Relaxed structures: AlGaO3

The amount of Zn in AlGaO3 was varied, by putting it in place of one Al atom in cells of 30 and 20 atoms. In each cell the atoms and the lattice relaxed.

AlGaO3 (C2/m), relaxed in r2SCAN+D4 (VASP):
{"group": "C2/m", "cell": {"a": 12.065, "b": 2.984, "c": 5.696, "beta": 103.49}, "sites": [["Al", "4i", 0.0896, 0, 0.7932], ["Ga", "4i", 0.1565, 0.5, 0.3132], ["O", "4i", 0.0099, 0.5, 0.7457], ["O", "4i", 0.16, 0, 0.0996], ["O", "4i", 0.1715, 0, 0.569]]}

Zn substituting for Al in AlGaO3 (C2/m), 16.7% Zn, spin-polarized, relaxed in PBE (VASP):
30
Lattice="-1.367 -3.0467 5.622 -4.8237 -1.5221 -5.6524 6.1901 -4.568 0.0319" pbc="T T T"
O 0.897 -4.563 -4.184
Ga -3.282 -3.036 -3.896
O -1.358 -3.049 -3.277
O 2.697 -6.091 -2.396
O -3.471 -4.578 -2.444
Ga -1.507 -4.582 -1.809
Ga -1.534 -1.493 -1.785
O 0.471 -7.618 -1.448
O 0.469 -4.575 -1.432
Al 1.375 -6.095 -1.16
Al -4.799 -4.564 -1.209
Al 1.357 -3.048 -1.163
O -1.84 -3.045 -0.694
O -1.8 -6.091 -0.579
O 4.358 -4.572 -0.489
O -4.351 -4.547 0.516
O 1.833 -6.108 0.564
O 1.797 -3.05 0.56
Al -1.377 -6.109 1.146
Al 4.816 -4.548 1.219
Zn -1.389 -3.045 1.166
O -0.397 -4.684 1.494
O -0.385 -1.41 1.492
Ga 1.502 -7.614 1.783
Ga 1.523 -4.577 1.772
O 3.469 -4.567 2.432
O -2.805 -3.04 2.512
O 1.337 -6.082 3.249
Ga 3.283 -6.111 3.902
O -0.899 -4.561 4.185

Zn substituting for Al in AlGaO3 (C2/m), 25% Zn, spin-polarized, relaxed in PBE (VASP):
20
Lattice="0.0001 -6.1086 0.0018 6.2287 1.5271 0.0309 -1.375 3.0526 5.6218" pbc="T T T"
O 1.861 -3.061 0.543
O 1.801 0.006 0.556
Al 4.843 -1.528 1.21
Zn 4.838 1.526 1.199
O 5.838 -2.958 1.535
O 5.842 -0.099 1.523
Ga 1.538 -4.576 1.774
Ga 1.548 -1.533 1.764
O 3.482 -1.524 2.388
O 3.401 1.526 2.531
O 1.355 -3.04 3.245
O 1.335 -0.014 3.217
Ga 3.301 0.017 3.863
Ga 3.307 3.033 3.869
O -0.911 -1.527 4.171
O -0.9 1.525 4.176
Al 0.009 -0.006 4.445
Al 0.002 -3.051 4.45
O 3.007 -1.527 4.968
O 3.04 1.524 5.117

Zn substituting for Al in AlGaO3 (C2/m), 25% Zn, spin-polarized, relaxed in r2SCAN+D4 (VASP):
20
Lattice="0.001 -6.0179 0.0028 6.1084 1.5035 0.0052 -1.3716 3.0066 5.5561" pbc="T T T"
O 1.847 -3.013 0.536
O 1.784 0.004 0.548
Al 4.725 -1.507 1.169
Zn 4.73 1.504 1.16
O 5.717 -2.918 1.479
O 5.716 -0.093 1.468
Ga 1.51 -4.506 1.741
Ga 1.513 -1.511 1.738
O 3.41 -1.503 2.366
O 3.337 1.502 2.486
O 1.314 -2.992 3.19
O 1.297 -0.017 3.164
Ga 3.23 0.017 3.797
Ga 3.244 2.982 3.805
O -0.919 -1.506 4.133
O -0.906 1.501 4.135
Al -0.006 -3.006 4.399
Al 0.002 -0.007 4.395
O 2.9 -1.509 4.903
O 2.933 1.5 5.032
